Na2CdSnO4 (Pmm2)

This crystal was derived from Cu2CdSnO4 (Pmm2; itself made from SnO by substitution) by replacing Cu by Na.

rev-vdW-DF2: plane-wave DFT (VASP), gave the structure

Computing times, on virtual CPUs of a shared server
Method | k-points | One run
rev-vdW-DF2 (VASP) | 9×5×9 | 2.5 min on 1 CPU
One run is the wall time to compute the 8-atom cell from scratch, at fixed geometry with those k-points, plus any analysis of its bands, orbitals and charges, which differs between methods.

An atom moved by 1.2 Å as the cell relaxed, so its bonds may not be those that it was built with. The cell's proportions changed by 32% as it relaxed.

Method | Formation energy (eV/atom) | Volume per atom (Å³)
rev-vdW-DF2 | −1.552 | 12.30

It has no band gap in rev-vdW-DF2.

The crystal is orthorhombic (Pmm2). Its primitive cell in extended XYZ format, in Å:
8
Lattice="4.2872 0 0 0 7.0779 0 0 0 3.2429" pbc="T T T"
O 2.144 0 1.224
O 0 4.935 2.897
O 2.144 3.539 1.248
O 0 2.143 2.897
Na 2.144 5.364 2.823
Na 2.144 1.714 2.823
Cd 0 0 1.039
Sn 0 3.539 1.264

Na has 6 O at 2.19 to 2.47 Å; Sn has 6 O at 2.13 to 2.15 Å.